Relaxed structures: PbSiGe2

In PbSiGe2, one Si atom in 7 was replaced by Al or Ga. All runs used one cell of 28 atoms, in which the atoms and the lattice relaxed.

Al substituting for Si in PbSiGe2 (R3m), 1 in 7, relaxed in PBEsol (GPAW):
{"group": "R3", "cell": {"a": 11.003, "c": 20.897}, "sites": [["Al", "3a", 0, 0, 0.9976], ["Ge", "3a", 0, 0, 0.1153], ["Ge", "3a", 0, 0, 0.6332], ["Ge", "9b", 0.0443, 0.8062, 0.2998], ["Ge", "9b", 0.0479, 0.8112, 0.7823], ["Ge", "9b", 0.1386, 0.4224, 0.6332], ["Ge", "9b", 0.1445, 0.4279, 0.1136], ["Pb", "3a", 0, 0, 0.502], ["Pb", "9b", 0.0465, 0.8098, 0.1695], ["Pb", "9b", 0.1401, 0.4244, 0.5028], ["Si", "9b", 0.0475, 0.8113, 0.6672], ["Si", "9b", 0.1406, 0.4305, 0.9989]]}

Ga substituting for Si in PbSiGe2 (R3m), 1 in 7, relaxed in PBEsol (GPAW):
{"group": "R3", "cell": {"a": 10.996, "c": 20.899}, "sites": [["Ga", "3a", 0, 0, 0.998], ["Ge", "3a", 0, 0, 0.1151], ["Ge", "3a", 0, 0, 0.6332], ["Ge", "9b", 0.0449, 0.8067, 0.2999], ["Ge", "9b", 0.0479, 0.8111, 0.7821], ["Ge", "9b", 0.1401, 0.4244, 0.6332], ["Ge", "9b", 0.1443, 0.4277, 0.1137], ["Pb", "3a", 0, 0, 0.502], ["Pb", "9b", 0.0464, 0.8098, 0.1695], ["Pb", "9b", 0.1404, 0.4247, 0.5028], ["Si", "9b", 0.0478, 0.8111, 0.6671], ["Si", "9b", 0.1408, 0.4299, 0.999]]}
